Relaxed structures: HgZn2Te3

In HgZn2Te3, every Zn atom was replaced by Be, Mg or Cd. Each began in the structure of HgZn2Te3, and the atoms and the lattice relaxed within its symmetry.

HgZn2Te3 (Imm2), relaxed in PBEsol (VASP):
{"group": "Imm2", "cell": {"a": 4.387, "b": 13.161, "c": 6.226}, "sites": [["Hg", "2b", 0, 0.5, 0.0063], ["Te", "2a", 0, 0, 0.2258], ["Te", "4d", 0, 0.3252, 0.2655], ["Zn", "4d", 0, 0.169, 0.0018]]}

HgZn2Te3 (Imm2), relaxed in SG4 (VASP):
{"group": "Imm2", "cell": {"a": 4.383, "b": 13.15, "c": 6.222}, "sites": [["Hg", "2b", 0, 0.5, 0.0064], ["Te", "2a", 0, 0, 0.2257], ["Te", "4d", 0, 0.3252, 0.2655], ["Zn", "4d", 0, 0.169, 0.0018]]}

HgZn2Te3 (Imm2), relaxed in AM05 (SIESTA):
{"group": "Imm2", "cell": {"a": 4.461, "b": 13.368, "c": 6.319}, "sites": [["Hg", "2b", 0, 0.5, 0.0046], ["Te", "2a", 0, 0, 0.228], ["Te", "4d", 0, 0.3263, 0.2647], ["Zn", "4d", 0, 0.1693, 0.0023]]}

HgBe2Te3 (Imm2), relaxed in SG4 (VASP):
{"group": "Imm2", "cell": {"a": 4.114, "b": 12.409, "c": 5.954}, "sites": [["Be", "4d", 0, 0.329, 0.9985], ["Hg", "2a", 0, 0, 0.9871], ["Te", "2b", 0, 0.5, 0.8055], ["Te", "4d", 0, 0.1853, 0.7218]]}

HgBe2Te3 (Imm2), relaxed in r2SCAN (VASP):
{"group": "Imm2", "cell": {"a": 4.166, "b": 12.564, "c": 6.023}, "sites": [["Be", "4d", 0, 0.1708, 0.0021], ["Hg", "2b", 0, 0.5, 0.0122], ["Te", "2a", 0, 0, 0.1957], ["Te", "4d", 0, 0.3153, 0.2773]]}

HgMg2Te3 (Imm2), relaxed in PBEsol (VASP):
{"group": "Imm2", "cell": {"a": 4.592, "b": 13.706, "c": 6.44}, "sites": [["Hg", "2b", 0, 0.5, 0.0025], ["Mg", "4d", 0, 0.1673, 0.0017], ["Te", "2a", 0, 0, 0.248], ["Te", "4d", 0, 0.3317, 0.2565]]}

HgMg2Te3 (Imm2), relaxed in SG4 (VASP):
{"group": "Imm2", "cell": {"a": 4.587, "b": 13.69, "c": 6.432}, "sites": [["Hg", "2b", 0, 0.5, 0.002], ["Mg", "4d", 0, 0.1675, 0.0018], ["Te", "2a", 0, 0, 0.2476], ["Te", "4d", 0, 0.3318, 0.2567]]}

HgMg2Te3 (Imm2), relaxed in r2SCAN (VASP):
{"group": "Imm2", "cell": {"a": 4.613, "b": 13.777, "c": 6.476}, "sites": [["Hg", "2b", 0, 0.5, 0.0032], ["Mg", "4d", 0, 0.1675, 0.0015], ["Te", "2a", 0, 0, 0.245], ["Te", "4d", 0, 0.3307, 0.2578]]}

HgMg2Te3 (Imm2), relaxed in AM05 (SIESTA):
{"group": "Imm2", "cell": {"a": 4.644, "b": 13.863, "c": 6.514}, "sites": [["Hg", "2b", 0, 0.5, 0.0025], ["Mg", "4d", 0, 0.1673, 0.0018], ["Te", "2a", 0, 0, 0.2479], ["Te", "4d", 0, 0.3317, 0.2564]]}

HgCd2Te3 (Imm2), relaxed in PBEsol (VASP):
{"group": "Imm2", "cell": {"a": 4.603, "b": 13.79, "c": 6.492}, "sites": [["Cd", "4d", 0, 0.1668, 0.0025], ["Hg", "2b", 0, 0.5, 0.0027], ["Te", "2a", 0, 0, 0.2517], ["Te", "4d", 0, 0.333, 0.2536]]}

HgCd2Te3 (Imm2), relaxed in SG4 (VASP):
{"group": "Imm2", "cell": {"a": 4.603, "b": 13.79, "c": 6.492}, "sites": [["Cd", "4d", 0, 0.1668, 0.0026], ["Hg", "2b", 0, 0.5, 0.0025], ["Te", "2a", 0, 0, 0.252], ["Te", "4d", 0, 0.3331, 0.2535]]}

HgCd2Te3 (Cm), held on the lattice of HgZn2Te3, relaxed in PBEsol (VASP):
{"group": "Cm", "cell": {"a": 7.617, "b": 13.161, "c": 4.388, "beta": 125.18}, "sites": [["Cd", "4b", 0.088, 0.3333, 0.9987], ["Hg", "2a", 0.0869, 0, 0.9944], ["Te", "2a", 0.3395, 0, 0.7474], ["Te", "4b", 0.3365, 0.3326, 0.7471]]}

HgCd2Te3 (Cm), held on the lattice of HgZn2Te3, relaxed in SG4 (VASP):
{"group": "Cm", "cell": {"a": 7.611, "b": 13.15, "c": 4.383, "beta": 125.17}, "sites": [["Cd", "4b", 0.0878, 0.3332, 0.9994], ["Hg", "2a", 0.0872, 0, 0.9928], ["Te", "2a", 0.3394, 0, 0.7458], ["Te", "4b", 0.3366, 0.3327, 0.748]]}

HgCd2Te3 (Cm), held on the lattice of HgZn2Te3, relaxed in r2SCAN (VASP):
{"group": "Cm", "cell": {"a": 7.678, "b": 13.254, "c": 4.418, "beta": 125.12}, "sites": [["Cd", "4b", 0.0863, 0.3334, 0.0003], ["Hg", "2a", 0.0874, 0, 0.0077], ["Te", "2a", 0.3353, 0.5, 0.2547], ["Te", "4b", 0.3375, 0.1674, 0.2518]]}
